PtRu5Al6 (Cmmm)

This crystal was derived from PtNi5Al6 (Cmmm) by replacing Ni by Ru.

r2SCAN: meta-GGA DFT (VASP), gave the structure
PBEsol: plane-wave DFT (Quantum ESPRESSO), relaxed for itself
MACE-MPA-0: machine-learned potential, relaxed for itself

Computing times, on virtual CPUs of a shared Intel Xeon server
Method | k-points | One run
r2SCAN (VASP) | 9×9×6 | not given
r2SCAN (GPAW) | 9×9×6 | 11 min on 8 CPUs
PBEsol (Quantum ESPRESSO) | 9×9×6 | not given
MGGAC (VASP) | 9×9×6 | not given
MACE-MPA-0 | n/a | under 1 s on 1 CPU
One run is the wall time to compute the 12-atom cell from scratch, at fixed geometry with those k-points, plus any analysis of its bands, orbitals and charges, which differs between methods.

The density of states is a broadened average over interpolated bands, and can be 20% or more from the value at the Fermi level itself.

data_PtRu5Al6
_symmetry_space_group_name_H-M 'Cmmm'
_symmetry_Int_Tables_number 65
_cell_length_a 4.222
_cell_length_b 12.664
_cell_length_c 5.99
_cell_angle_alpha 90
_cell_angle_beta 90
_cell_angle_gamma 90
loop_
_atom_site_label
_atom_site_fract_x
_atom_site_fract_y
_atom_site_fract_z
Al1 0 0.5 0.2438
Al2 0 0.1703 0.247
Ru1 0 0 0
Ru2 0 0.3351 0
Ru3 0 0.3353 0.5
Pt1 0 0 0.5

Property | Method and value
Formation energy (eV/atom) | r2SCAN gives −0.850, PBEsol gives −0.743, MACE-MPA-0 gives −0.784
Volume per atom (Å³) | r2SCAN gives 13.34, PBEsol gives 13.25, MACE-MPA-0 gives 13.65
Bulk modulus (GPa) | MACE-MPA-0 gives 213
Density of states within 0.4 eV of E_F (states/eV per atom) | r2SCAN gives 0.55, PBEsol gives 0.58

It has no band gap in r2SCAN, and the states at the Fermi level are mainly Ru d.

At 0 K, MACE-MPA-0 finds no imaginary vibration at the zone centre.